Relaxed structures: CoNiSi4

One point defect at a time was put into CoNiSi4: Co interstitial; Ni interstitial. The perfect cell has 24 atoms. Its lattice was held, and the atoms relaxed.

A neutral Co interstitial in CoNiSi4 (R-3m), 24-atom cell, relaxed in PBEsol (VASP):
{"group": "R3m", "cell": {"a": 7.538, "c": 18.506}, "sites": [["Co", "3a", 0, 0, 0.5004], ["Co", "3a", 0, 0, 0.7458], ["Co", "9b", 0.0029, 0.5014, 0.4995], ["Ni", "3a", 0, 0, 0.0001], ["Ni", "9b", 0.0016, 0.5008, 0], ["Si", "3a", 0, 0, 0.1273], ["Si", "3a", 0, 0, 0.3775], ["Si", "3a", 0, 0, 0.6194], ["Si", "3a", 0, 0, 0.8776], ["Si", "9b", 0.0002, 0.5001, 0.8734], ["Si", "9b", 0.0099, 0.5049, 0.1285], ["Si", "9b", 0.1668, 0.3336, 0.9564], ["Si", "9b", 0.1728, 0.3455, 0.7092]]}

A neutral Ni interstitial in CoNiSi4 (R-3m), 24-atom cell, relaxed in PBEsol (VASP):
{"group": "R3m", "cell": {"a": 7.538, "c": 18.506}, "sites": [["Co", "3a", 0, 0, 0.5], ["Co", "9b", 0.0014, 0.5007, 0.4999], ["Ni", "3a", 0, 0, 0.7455], ["Ni", "3a", 0, 0, 0.9998], ["Ni", "9b", 0.0015, 0.5007, 0.9999], ["Si", "3a", 0, 0, 0.1276], ["Si", "3a", 0, 0, 0.377], ["Si", "3a", 0, 0, 0.6188], ["Si", "3a", 0, 0, 0.8775], ["Si", "9b", 0.0008, 0.5004, 0.8736], ["Si", "9b", 0.0098, 0.5049, 0.1286], ["Si", "9b", 0.1673, 0.3345, 0.9564], ["Si", "9b", 0.1732, 0.3465, 0.7093]]}
